Relaxed structures: Cr3CAs

One point defect at a time was put into Cr3CAs: C vacancy; Cr vacancy (15-fold site); Cr-on-As antisite. The perfect cell has 30 atoms. Its lattice was held, and the atoms relaxed.

Cr3CAs (Cmcm), spin-polarized, not the ground state, relaxed in PBEsol:
{"group": "Cmcm", "cell": {"a": 2.908, "b": 10.134, "c": 7.399}, "sites": [["As", "4c", 0, 0.2636, 0.75], ["C", "4a", 0, 0, 0], ["Cr", "4c", 0, 0.0357, 0.25], ["Cr", "8f", 0, 0.3757, 0.0507]]}

A neutral C vacancy in Cr3CAs (Cmcm), 30-atom cell, spin-polarized, not the ground state, relaxed in PBEsol:
{"group": "C2/m", "cell": {"a": 10.134, "b": 8.724, "c": 7.399, "beta": 90.0}, "sites": [["As", "4i", 0.2367, 0.5, 0.2506], ["As", "8j", 0.2383, 0.1653, 0.2472], ["C", "2c", 0, 0, 0.5], ["C", "4g", 0, 0.3285, 0], ["C", "4h", 0, 0.3315, 0.5], ["Cr", "4i", 0.0237, 0, 0.2316], ["Cr", "4i", 0.1229, 0.5, 0.9514], ["Cr", "4i", 0.1236, 0.5, 0.5522], ["Cr", "8j", 0.0368, 0.3261, 0.2491], ["Cr", "8j", 0.1231, 0.1602, 0.9486], ["Cr", "8j", 0.1258, 0.1648, 0.5473]]}

A neutral Cr vacancy (15-fold site) in Cr3CAs (Cmcm), 30-atom cell, spin-polarized, not the ground state, relaxed in PBEsol (doubtful):
29
Lattice="4.3621 5.067 0 -4.3621 5.067 0 0 0 7.399" pbc="T T T"
C -1.487 5.01 0.02
C 0.033 10.077 0.02
Cr -0.008 3.827 0.366
Cr 2.916 3.827 0.366
Cr -0.102 0.434 1.833
As 1.454 2.376 1.848
As -1.522 2.482 1.807
Cr -1.352 5.501 1.833
Cr 1.454 5.471 1.84
As 0.068 7.549 1.807
Cr -0.018 3.798 3.316
Cr 2.926 3.798 3.316
Cr -2.908 3.744 3.4
C -4.338 5.049 3.678
C -1.478 5.049 3.678
C 1.454 5.054 3.685
Cr -2.908 6.309 4.078
Cr -0.018 6.303 4.091
Cr 2.926 6.303 4.091
Cr 1.454 4.69 5.534
As 0.005 2.666 5.558
Cr -1.395 4.726 5.564
As -1.459 7.733 5.558
As 1.454 7.722 5.582
Cr -0.059 9.793 5.564
Cr -0.012 6.329 7.01
Cr 2.92 6.329 7.01
Cr -2.908 6.242 7.07
C 1.454 5.073 7.386

A neutral Cr-on-As antisite in Cr3CAs (Cmcm), 30-atom cell, spin-polarized, not the ground state, relaxed in PBEsol:
{"group": "Amm2", "cell": {"a": 7.399, "b": 8.724, "c": 10.134}, "sites": [["As", "2b", 0.5, 0, 0.595], ["As", "4d", 0, 0.1851, 0.5705], ["As", "4e", 0.5, 0.1643, 0.0952], ["C", "4c", 0.2492, 0, 0.3366], ["C", "8f", 0.2498, 0.1666, 0.8312], ["Cr", "2a", 0, 0, 0.0705], ["Cr", "2a", 0, 0, 0.3732], ["Cr", "2b", 0.5, 0, 0.3016], ["Cr", "4c", 0.1978, 0, 0.7062], ["Cr", "4c", 0.3006, 0, 0.9565], ["Cr", "4d", 0, 0.148, 0.8746], ["Cr", "4e", 0.5, 0.1744, 0.7945], ["Cr", "8f", 0.2059, 0.1619, 0.2084], ["Cr", "8f", 0.2992, 0.1696, 0.4583]]}
